Crystal record: TiZr6Bi (P-3)

TiZr6Bi was built from HfZr6Bi (Pm-3) by replacing Hf by Ti, then rearranging the Ti and Bi atoms into a pattern of space group P-3.

Method
We optimised the atoms and lattice with plane-wave r2SCAN in our DFT code, keeping the symmetry. We then ran the hybrid HSE06 (our DFT code) on the result. For comparison we relaxed it with PBEsol (our DFT code) and the machine-learned potential MACE-MPA-0.

Computing times, on virtual CPUs of a shared AMD EPYC server
Method | k-points | One run
r2SCAN (our DFT code) | 4×4×3 | 68 s on 2 CPUs
r2SCAN (VASP) | 4×4×3 | not given
PBEsol (our DFT code) | 4×4×3 | 80 s on 1 CPU
r2SCAN+D3(BJ)-ATM (our DFT code) | 4×4×3 | 63 s on 2 CPUs
mBEEF (VASP) | 4×4×3 | not given
HSE06 (our DFT code) | 4×4×3 | 1.9 min on 8 CPUs
HSEsol (our DFT code) | 4×4×3 | 2.2 min on 8 CPUs
MACE-MPA-0 | n/a | under 1 s on 1 CPU
One run is the wall time to compute the 24-atom cell from scratch, at fixed geometry with those k-points, plus any analysis of its bands, orbitals and charges, which differs between methods.

HSE06 tends to make a metal's bands too wide and its moments too large, so a GGA is often nearer to measurement. The density of states is a broadened average over interpolated bands, and can be 20% or more from the value at the Fermi level itself.

Structure
Trigonal, P-3 (No. 147), with a = 7.968 Å, c = 9.864 Å
Zr 6g (0.6606, 0.0559, 0.077), 6g (0.0093, 0.2537, 0.241), 6g (0.4366, 0.0948, 0.591)
Ti 2d (1/3, 2/3, 0.181), 1a (0, 0, 0)
Bi 1b (0, 0, 1/2), 2d (2/3, 1/3, 0.324)

Properties
Property | Method and value
Formation energy (eV/atom) | r2SCAN gives −0.124, PBEsol gives −0.140, MACE-MPA-0 gives −0.100
Volume per atom (Å³) | r2SCAN gives 22.60, PBEsol gives 21.69, MACE-MPA-0 gives 22.71
Bulk modulus (GPa) | MACE-MPA-0 gives 72
Density of states within 0.4 eV of E_F (states/eV per atom) | r2SCAN gives 1.29, HSE06 gives 1.03, PBEsol gives 1.37

It has no band gap in r2SCAN, and the states at the Fermi level are mainly Zr d. It has none in HSE06 or HSEsol either.

Stability
At 0 K, MACE-MPA-0 finds no imaginary vibration at the zone centre. In r2SCAN another ordering, of space group P3, lies 4 meV/atom lower.